Relaxed structures: InGaAl2P4

One point defect at a time was put into InGaAl2P4: Al vacancy (site 1 of 3); Al vacancy (site 2 of 3); In vacancy. The perfect cell has 32 atoms. Its lattice was held, and the atoms relaxed.

InGaAl2P4 (P-4m2), relaxed in r2SCAN:
{"group": "P-4m2", "cell": {"a": 3.939, "c": 22.348}, "sites": [["Al", "1b", 0.5, 0.5, 0], ["Al", "1c", 0.5, 0.5, 0.5], ["Al", "2f", 0.5, 0.5, 0.2403], ["Ga", "2e", 0, 0, 0.1201], ["In", "2e", 0, 0, 0.3701], ["P", "2g", 0, 0.5, 0.0599], ["P", "2g", 0, 0.5, 0.2994], ["P", "2g", 0, 0.5, 0.5593], ["P", "2g", 0, 0.5, 0.8197]]}

InGaAl2P4 (P-4m2), relaxed in PBEsol:
{"group": "P-4m2", "cell": {"a": 3.931, "c": 22.267}, "sites": [["Al", "1b", 0.5, 0.5, 0], ["Al", "1c", 0.5, 0.5, 0.5], ["Al", "2f", 0.5, 0.5, 0.2404], ["Ga", "2e", 0, 0, 0.1202], ["In", "2e", 0, 0, 0.3702], ["P", "2g", 0, 0.5, 0.06], ["P", "2g", 0, 0.5, 0.2998], ["P", "2g", 0, 0.5, 0.5594], ["P", "2g", 0, 0.5, 0.8197]]}

InGaAl2P4 (P-4m2), relaxed in r2SCAN+D4:
{"group": "P-4m2", "cell": {"a": 3.926, "c": 22.274}, "sites": [["Al", "1b", 0.5, 0.5, 0], ["Al", "1c", 0.5, 0.5, 0.5], ["Al", "2f", 0.5, 0.5, 0.2401], ["Ga", "2e", 0, 0, 0.12], ["In", "2e", 0, 0, 0.37], ["P", "2g", 0, 0.5, 0.0598], ["P", "2g", 0, 0.5, 0.2993], ["P", "2g", 0, 0.5, 0.5593], ["P", "2g", 0, 0.5, 0.8198]]}

A neutral Al vacancy (site 1 of 3) in InGaAl2P4 (P-4m2), 32-atom cell, relaxed in r2SCAN:
{"group": "I-42m", "cell": {"a": 5.571, "c": 44.696}, "sites": [["Al", "2b", 0, 0, 0.5], ["Al", "4e", 0, 0, 0.1197], ["Al", "4e", 0, 0, 0.25], ["Al", "4e", 0, 0, 0.3806], ["Ga", "8h", 0, 0.5, 0.0587], ["In", "8h", 0, 0.5, 0.1848], ["P", "8i", 0.2462, 0.2462, 0.5295], ["P", "8i", 0.2495, 0.2495, 0.6494], ["P", "8i", 0.2495, 0.2495, 0.9104], ["P", "8i", 0.2499, 0.2499, 0.7798]]}

A neutral Al vacancy (site 1 of 3) in InGaAl2P4 (P-4m2), 32-atom cell, relaxed in PBEsol:
{"group": "I-42m", "cell": {"a": 5.559, "c": 44.533}, "sites": [["Al", "2b", 0, 0, 0.5], ["Al", "4e", 0, 0, 0.1183], ["Al", "4e", 0, 0, 0.25], ["Al", "4e", 0, 0, 0.3815], ["Ga", "8h", 0, 0.5, 0.0569], ["In", "8h", 0, 0.5, 0.1842], ["P", "8i", 0.2426, 0.2426, 0.0272], ["P", "8i", 0.2488, 0.2488, 0.4119], ["P", "8i", 0.2497, 0.2497, 0.1486], ["P", "8i", 0.2499, 0.2499, 0.2801]]}

A neutral Al vacancy (site 1 of 3) in InGaAl2P4 (P-4m2), 32-atom cell, relaxed in r2SCAN+D4:
{"group": "I-42m", "cell": {"a": 5.553, "c": 44.548}, "sites": [["Al", "2b", 0, 0, 0.5], ["Al", "4e", 0, 0, 0.1192], ["Al", "4e", 0, 0, 0.25], ["Al", "4e", 0, 0, 0.381], ["Ga", "8h", 0, 0.5, 0.0581], ["In", "8h", 0, 0.5, 0.1845], ["P", "8i", 0.2498, 0.2498, 0.5288], ["P", "8i", 0.2498, 0.2498, 0.649], ["P", "8i", 0.2499, 0.2499, 0.4109], ["P", "8i", 0.25, 0.25, 0.7799]]}

A neutral Al vacancy (site 2 of 3) in InGaAl2P4 (P-4m2), 32-atom cell, relaxed in r2SCAN:
31
Lattice="-3.9392 3.9392 0 -3.9392 -3.9392 0 3.9392 0 22.3481" pbc="T T T"
Al -5.925 1.836 0.15
Al -1.986 1.831 0.13
P -5.926 -0.178 1.521
P -1.987 -0.152 1.526
Ga -3.962 -0.263 2.884
Ga -0.013 -0.262 2.884
P -3.936 -2.265 4.272
P -3.98 1.676 4.27
P -1.988 -2.093 5.464
Al -1.988 1.684 5.973
P -5.925 0.037 6.735
In -3.714 0.49 8.062
In -0.246 0.488 8.073
P -3.909 -1.505 9.712
P -0.042 -1.511 9.715
Al -1.975 2.379 11.034
Al -1.977 -1.628 11.087
P -1.976 0.355 12.405
P -1.978 -3.606 12.454
In -3.93 0.205 14.025
In -0.025 0.204 14.027
P -0.013 -1.794 15.652
P -0.01 2.146 15.652
Al -1.981 -1.89 16.993
Al -1.981 2.056 16.992
P -1.983 0.052 18.375
P 1.956 0.054 18.38
Ga -3.952 -0.022 19.742
Ga -0.015 -0.022 19.742
P -0.011 -2.022 21.132
P -0.02 1.917 21.131

A neutral Al vacancy (site 2 of 3) in InGaAl2P4 (P-4m2), 32-atom cell, relaxed in PBEsol:
31
Lattice="-3.931 3.931 0 -3.931 -3.931 0 3.931 0 22.2666" pbc="T T T"
Al -5.909 1.849 0.172
Al -1.978 1.842 0.166
P -5.909 -0.149 1.551
P -1.977 -0.141 1.557
Ga -3.949 -0.246 2.913
Ga -0.006 -0.246 2.914
P -3.948 -2.237 4.298
P -3.935 1.693 4.298
P -1.976 -2.012 5.439
Al -1.977 1.737 5.851
P -5.91 0.091 6.702
In -3.683 0.445 8.015
In -0.282 0.445 8.009
P -3.914 -1.545 9.64
P -0.045 -1.541 9.64
Al -1.979 -1.668 11.021
Al -1.98 2.349 10.975
P -1.98 0.323 12.336
P -1.979 -3.627 12.402
In -3.922 0.189 13.965
In -0.036 0.189 13.964
P -0.015 -1.8 15.58
P -0.012 2.131 15.581
Al -1.979 -1.895 16.931
Al -1.979 2.046 16.93
P -1.978 0.051 18.313
P 1.953 0.051 18.321
Ga -3.942 -0.018 19.685
Ga -0.014 -0.018 19.685
P -0.011 -2.008 21.07
P -0.013 1.923 21.07

A neutral Al vacancy (site 2 of 3) in InGaAl2P4 (P-4m2), 32-atom cell, relaxed in r2SCAN+D4:
31
Lattice="-3.9263 3.9263 0 -3.9263 -3.9263 0 3.9263 0 22.274" pbc="T T T"
Al -1.977 1.825 0.133
Al -5.904 1.832 0.153
P -5.904 -0.175 1.519
P -1.979 -0.15 1.526
Ga -3.947 -0.262 2.879
Ga -0.01 -0.261 2.877
P -3.923 -2.255 4.261
P -3.962 1.672 4.26
P -1.98 -2.08 5.453
Al -1.979 1.679 5.95
P -5.905 0.037 6.717
In -3.692 0.485 8.028
In -0.258 0.485 8.034
P -3.898 -1.502 9.673
P -0.046 -1.505 9.674
Al -1.973 -1.626 11.046
Al -1.972 2.372 10.99
P -1.974 -3.595 12.411
P -1.973 0.355 12.358
In -3.918 0.201 13.978
In -0.029 0.201 13.979
P -0.014 -1.788 15.6
P -0.01 2.138 15.6
Al -1.975 -1.886 16.938
Al -1.975 2.047 16.938
P -1.976 0.052 18.317
P 1.95 0.053 18.322
Ga -3.938 -0.022 19.679
Ga -0.015 -0.022 19.68
P -0.01 -2.014 21.064
P -0.019 1.912 21.064

A neutral In vacancy in InGaAl2P4 (P-4m2), 32-atom cell, spin-polarized, relaxed in r2SCAN:
31
Lattice="-3.9392 3.9392 0 -3.9392 -3.9392 0 3.9392 0 22.3481" pbc="T T T"
Al -1.97 -1.97 0.019
Al -1.97 1.97 0.019
P -5.911 0 1.364
P -1.967 0 1.364
Ga -3.939 0 2.715
Ga 0 0 2.729
P -3.939 -1.956 4.067
P -3.939 1.956 4.067
Al -1.97 -1.97 5.441
Al -1.97 1.97 5.441
P -5.985 0 6.747
P -1.893 0 6.747
In -3.939 0 8.267
P -3.939 -2.042 9.79
P -3.939 2.042 9.79
Al -1.97 -1.97 11.099
Al -1.97 1.97 11.099
P -1.984 0 12.456
P 1.984 0 12.456
In -3.939 0 14.05
In 0 0 14.029
P 0 -1.965 15.633
P 0 1.965 15.633
Al -1.97 -1.97 16.963
Al -1.97 1.97 16.963
P -1.971 0 18.313
P 1.971 0 18.313
Ga -3.939 0 19.668
Ga 0 0 19.665
P 0 -1.968 21.02
P 0 1.968 21.02

A neutral In vacancy in InGaAl2P4 (P-4m2), 32-atom cell, spin-polarized, relaxed in PBEsol (doubtful):
31
Lattice="-3.931 3.931 0 -3.931 -3.931 0 3.931 0 22.2666" pbc="T T T"
Al -1.966 -1.966 0.032
Al -1.966 1.966 0.032
P -5.901 0 1.382
P -1.961 0 1.382
Ga -3.931 0 2.728
Ga 0 0 2.75
P -3.931 -1.951 4.078
P -3.931 1.951 4.078
Al -1.966 -1.966 5.463
Al -1.966 1.966 5.463
P -6.044 0 6.779
P -1.818 0 6.779
In -3.931 0 8.257
P -3.931 -2.135 9.696
P -3.931 2.135 9.696
Al -1.966 -1.966 11.018
Al -1.966 1.966 11.018
P -1.988 0 12.387
P 1.988 0 12.387
In 0 0 13.94
In -3.931 0 13.982
P 0 -1.954 15.551
P 0 1.954 15.551
Al -1.966 -1.966 16.884
Al -1.966 1.966 16.884
P -1.968 0 18.241
P 1.968 0 18.241
Ga -3.931 0 19.595
Ga 0 0 19.59
P 0 -1.964 20.946
P 0 1.964 20.946

A neutral In vacancy in InGaAl2P4 (P-4m2), 32-atom cell, spin-polarized, relaxed in r2SCAN+D4:
31
Lattice="-3.9263 3.9263 0 -3.9263 -3.9263 0 3.9263 0 22.274" pbc="T T T"
Al -1.963 -1.963 0.025
Al -1.963 1.963 0.025
P -5.893 0 1.367
P -1.959 0 1.367
Ga -3.926 0 2.711
Ga 0 0 2.732
P -3.926 -1.946 4.065
P -3.926 1.946 4.065
Al -1.963 -1.963 5.437
Al -1.963 1.963 5.437
P -5.988 0 6.744
P -1.865 0 6.744
In -3.926 0 8.235
P -3.926 -2.059 9.736
P -3.926 2.059 9.736
Al -1.963 -1.963 11.045
Al -1.963 1.963 11.045
P -1.983 0 12.401
P 1.983 0 12.401
In -3.926 0 14.001
In 0 0 13.968
P 0 -1.955 15.576
P 0 1.955 15.576
Al -1.963 -1.963 16.905
Al -1.963 1.963 16.905
P -1.965 0 18.253
P 1.965 0 18.253
Ga -3.926 0 19.606
Ga 0 0 19.601
P 0 -1.961 20.953
P 0 1.961 20.953
